Relaxed structures: MnPdAs

In MnPdAs, every Mn atom was replaced by Fe, Ni or Re. Each began in the structure of MnPdAs, and the atoms and the lattice relaxed within its symmetry.

MnPdAs (P-62m), spin-polarized, relaxed in PBE (Quantum ESPRESSO):
{"group": "P-62m", "cell": {"a": 6.68, "c": 3.75}, "sites": [["As", "1b", 0, 0, 0.5], ["As", "2c", "1/3", "2/3", 0], ["Mn", "3g", 0, 0.4057, 0.5], ["Pd", "3f", 0, 0.7374, 0]]}

NiPdAs (P-62m), unstable to distortion according to a learned potential, relaxed in PBE (Quantum ESPRESSO):
{"group": "P-62m", "cell": {"a": 7.027, "c": 3.006}, "sites": [["As", "1b", 0, 0, 0.5], ["As", "2c", "1/3", "2/3", 0], ["Ni", "3g", 0, 0.367, 0.5], ["Pd", "3f", 0, 0.7009, 0]]}

RePdAs (P31m), held on the lattice of MnPdAs, relaxed in PBE (Quantum ESPRESSO):
{"group": "P31m", "cell": {"a": 6.679, "c": 3.751}, "sites": [["As", "1a", 0, 0, 0.5109], ["As", "2b", "1/3", "2/3", 0.9582], ["Pd", "3c", 0, 0.7234, 0.014], ["Re", "3c", 0, 0.385, 0.5102]]}
